Relaxed structures: KCrAs2S7

In KCrAs2S7, one S atom in 21 (site 1 of 4) was replaced by Br, Sb or Te. All runs used one cell of 33 atoms, in which the atoms and the lattice relaxed.

Br substituting for S (site 1 of 4) in KCrAs2S7 (C2), 1 in 21, spin-polarized, relaxed in PBEsol (VASP):
{"group": "C2", "cell": {"a": 16.78, "b": 9.767, "c": 10.162, "beta": 92.76}, "sites": [["As", "4c", 0.0475, 0.5038, 0.3338], ["As", "4c", 0.1231, 0.0081, 0.3278], ["As", "4c", 0.2092, 0.0112, 0.0083], ["Br", "2b", 0, 0.7074, 0.5], ["Cr", "2b", 0, 0.1587, 0.5], ["Cr", "4c", 0.167, 0.661, 0.1624], ["K", "2a", 0, 0.292, 0], ["K", "4c", 0.1711, 0.7915, 0.6691], ["S", "4c", 0.0068, 0.9987, 0.6779], ["S", "4c", 0.0222, 0.313, 0.6747], ["S", "4c", 0.0279, 0.6257, 0.1556], ["S", "4c", 0.14, 0.8247, 0.9911], ["S", "4c", 0.1414, 0.1341, 0.5025], ["S", "4c", 0.1614, 0.5005, 0.9868], ["S", "4c", 0.1647, 0.1524, 0.1691], ["S", "4c", 0.1778, 0.5015, 0.3364], ["S", "4c", 0.1907, 0.147, 0.8411], ["S", "4c", 0.192, 0.821, 0.3381]]}

Te substituting for S (site 1 of 4) in KCrAs2S7 (C2), 1 in 21, spin-polarized, relaxed in PBEsol (VASP):
{"group": "C2", "cell": {"a": 17.06, "b": 9.652, "c": 10.24, "beta": 91.86}, "sites": [["As", "4c", 0.0455, 0.1795, 0.8356], ["As", "4c", 0.1205, 0.6766, 0.8252], ["As", "4c", 0.2081, 0.6767, 0.5059], ["Cr", "2a", 0, 0.8274, 0], ["Cr", "4c", 0.1655, 0.3257, 0.6563], ["K", "2b", 0, 0.9693, 0.5], ["K", "4c", 0.1833, 0.4555, 0.171], ["S", "4c", 0.0072, 0.6621, 0.1736], ["S", "4c", 0.0201, 0.9855, 0.175], ["S", "4c", 0.0276, 0.2912, 0.6519], ["S", "4c", 0.1395, 0.8043, 0.9974], ["S", "4c", 0.1399, 0.4891, 0.4856], ["S", "4c", 0.1606, 0.8199, 0.6636], ["S", "4c", 0.1649, 0.1627, 0.483], ["S", "4c", 0.1737, 0.1665, 0.833], ["S", "4c", 0.1818, 0.4799, 0.8381], ["S", "4c", 0.1949, 0.8136, 0.3391], ["Te", "2a", 0, 0.3725, 0]]}
